Relaxed structures: InGa2P3

One point defect at a time was put into InGa2P3: P-on-Ga antisite (site 1 of 2); In-on-Ga antisite (site 1 of 2). The perfect cell has 24 atoms. Its lattice was held, and the atoms relaxed.

InGa2P3 (R3), relaxed in HSE06 (VASP):
{"group": "R3", "cell": {"a": 6.846, "c": 19.544}, "sites": [["Ga", "3a", 0, 0, 0.1668], ["Ga", "9b", 0.0047, 0.3341, 0], ["In", "3a", 0, 0, 0.5021], ["In", "3a", 0, 0, 0.8307], ["P", "3a", 0, 0, 0.0428], ["P", "3a", 0, 0, 0.3725], ["P", "3a", 0, 0, 0.701], ["P", "9b", 0.0186, 0.3482, 0.8787]]}

InGa2P3 (R3), relaxed in r2SCAN (VASP):
{"group": "R3", "cell": {"a": 6.835, "c": 19.532}, "sites": [["Ga", "3a", 0, 0, 0.1667], ["Ga", "9b", 0.0049, 0.3342, 0.9999], ["In", "3a", 0, 0, 0.5021], ["In", "3a", 0, 0, 0.8306], ["P", "3a", 0, 0, 0.0429], ["P", "3a", 0, 0, 0.3725], ["P", "3a", 0, 0, 0.7008], ["P", "9b", 0.0193, 0.3488, 0.8789]]}

A neutral P-on-Ga antisite (site 1 of 2) in InGa2P3 (R3), 24-atom cell, relaxed in HSE06 (VASP):
24
Lattice="-6.8461 0 0 3.423 -5.9289 0 3.423 -1.9763 13.0295" pbc="T T T"
P -1.055 -5.745 2.269
P 2.08 -3.97 2.269
P -1.025 -2.143 2.269
P 0 -3.953 3.067
In -3.423 -1.976 3.281
In 3.423 -5.929 3.354
P -3.423 -1.976 5.798
P 3.423 -5.929 5.879
P 0 -3.953 5.991
Ga -1.101 -5.915 6.588
Ga 2.25 -3.925 6.588
Ga -1.149 -2.018 6.588
P -1.089 -6.066 8.943
P 2.374 -3.839 8.943
P -1.286 -1.953 8.943
In 0 -3.953 9.693
In 3.423 -5.929 9.764
Ga -3.423 -1.976 9.823
P -3.423 -1.976 12.203
P 3.423 -5.929 12.269
P 0 -3.953 12.266
Ga -1.143 -5.933 12.935
Ga 2.287 -3.952 12.935
Ga -1.144 -1.972 12.935

A neutral P-on-Ga antisite (site 1 of 2) in InGa2P3 (R3), 24-atom cell, relaxed in PBEsol (VASP):
24
Lattice="-6.8156 0 0 3.4078 -5.9025 0 3.4078 -1.9675 12.9794" pbc="T T T"
P -1.061 -5.731 2.274
P 2.086 -3.956 2.274
P -1.025 -2.118 2.274
P 0 -3.935 3.13
In -3.408 -1.967 3.247
In 3.408 -5.902 3.331
P -3.408 -1.967 5.764
P 3.408 -5.902 5.854
P 0 -3.935 5.91
Ga -1.102 -5.899 6.547
Ga 2.252 -3.908 6.547
Ga -1.15 -1.998 6.547
P -1.076 -6.031 8.891
P 2.353 -3.819 8.891
P -1.277 -1.955 8.891
In 3.408 -5.902 9.724
In 0 -3.935 9.692
Ga -3.408 -1.967 9.779
P 3.408 -5.902 12.225
P 0 -3.935 12.242
P -3.408 -1.967 12.151
Ga -1.137 -5.913 12.899
Ga 2.281 -3.931 12.899
Ga -1.144 -1.961 12.899

A neutral P-on-Ga antisite (site 1 of 2) in InGa2P3 (R3), 24-atom cell, relaxed in r2SCAN (VASP):
24
Lattice="-6.8345 0 0 3.4173 -5.9189 0 3.4173 -1.973 13.0213" pbc="T T T"
P -1.059 -5.74 2.271
P 2.083 -3.966 2.271
P -1.024 -2.132 2.271
P 0 -3.946 3.089
In 3.417 -5.919 3.349
In -3.417 -1.973 3.27
P -3.417 -1.973 5.789
P 3.417 -5.919 5.875
P 0 -3.946 5.975
Ga -1.102 -5.911 6.578
Ga 2.253 -3.917 6.578
Ga -1.151 -2.009 6.578
P -1.082 -6.054 8.927
P 2.367 -3.829 8.927
P -1.284 -1.955 8.927
In 0 -3.946 9.707
In 3.417 -5.919 9.755
Ga -3.417 -1.973 9.809
P -3.417 -1.973 12.188
P 3.417 -5.919 12.261
P 0 -3.946 12.272
Ga -1.141 -5.927 12.935
Ga 2.286 -3.944 12.935
Ga -1.145 -1.967 12.935

A neutral In-on-Ga antisite (site 1 of 2) in InGa2P3 (R3), 24-atom cell, relaxed in HSE06 (VASP):
24
Lattice="-6.8461 0 0 3.423 -5.9289 0 3.423 -1.9763 13.0295" pbc="T T T"
P -1.161 -5.92 2.312
P 2.284 -3.974 2.312
P -1.123 -1.964 2.312
In -3.423 -1.976 3.227
In 3.423 -5.929 3.317
In 0 -3.953 3.277
P 3.423 -5.929 5.845
P 0 -3.953 5.819
P -3.423 -1.976 5.757
Ga -1.123 -5.95 6.549
Ga 2.292 -3.927 6.549
Ga -1.168 -1.981 6.549
P -1.079 -6.031 8.903
P 2.339 -3.848 8.903
P -1.26 -1.979 8.903
In 3.423 -5.929 9.77
In 0 -3.953 9.783
Ga -3.423 -1.976 9.773
P -3.423 -1.976 12.163
P 3.423 -5.929 12.291
P 0 -3.953 12.304
Ga -1.134 -5.949 12.991
Ga 2.296 -3.937 12.991
Ga -1.162 -1.972 12.991

A neutral In-on-Ga antisite (site 1 of 2) in InGa2P3 (R3), 24-atom cell, relaxed in PBEsol (VASP):
24
Lattice="-6.8156 0 0 3.4078 -5.9025 0 3.4078 -1.9675 12.9794" pbc="T T T"
P -1.158 -5.892 2.297
P 2.274 -3.96 2.297
P -1.115 -1.953 2.297
In -3.408 -1.967 3.212
In 3.408 -5.902 3.316
In 0 -3.935 3.27
P -3.408 -1.967 5.732
P 3.408 -5.902 5.833
P 0 -3.935 5.801
Ga -1.117 -5.924 6.523
Ga 2.281 -3.908 6.523
Ga -1.164 -1.973 6.523
P -1.071 -6.007 8.866
P 2.33 -3.827 8.866
P -1.259 -1.972 8.866
In 3.408 -5.902 9.732
In 0 -3.935 9.75
Ga -3.408 -1.967 9.739
P -3.408 -1.967 12.113
P 3.408 -5.902 12.245
P 0 -3.935 12.263
Ga -1.129 -5.925 12.938
Ga 2.288 -3.918 12.938
Ga -1.158 -1.962 12.938

A neutral In-on-Ga antisite (site 1 of 2) in InGa2P3 (R3), 24-atom cell, relaxed in r2SCAN (VASP):
24
Lattice="-6.8345 0 0 3.4173 -5.9189 0 3.4173 -1.973 13.0213" pbc="T T T"
P -1.16 -5.909 2.303
P 2.281 -3.969 2.303
P -1.12 -1.959 2.303
In -3.417 -1.973 3.224
In 3.417 -5.919 3.32
In 0 -3.946 3.276
P 3.417 -5.919 5.848
P 0 -3.946 5.819
P -3.417 -1.973 5.754
Ga -1.12 -5.94 6.549
Ga 2.287 -3.918 6.549
Ga -1.167 -1.979 6.549
P -1.074 -6.024 8.896
P 2.337 -3.837 8.896
P -1.263 -1.976 8.896
In 3.417 -5.919 9.764
In 0 -3.946 9.778
Ga -3.417 -1.973 9.77
P -3.417 -1.973 12.152
P 3.417 -5.919 12.284
P 0 -3.946 12.298
Ga -1.132 -5.939 12.981
Ga 2.292 -3.93 12.981
Ga -1.16 -1.969 12.981
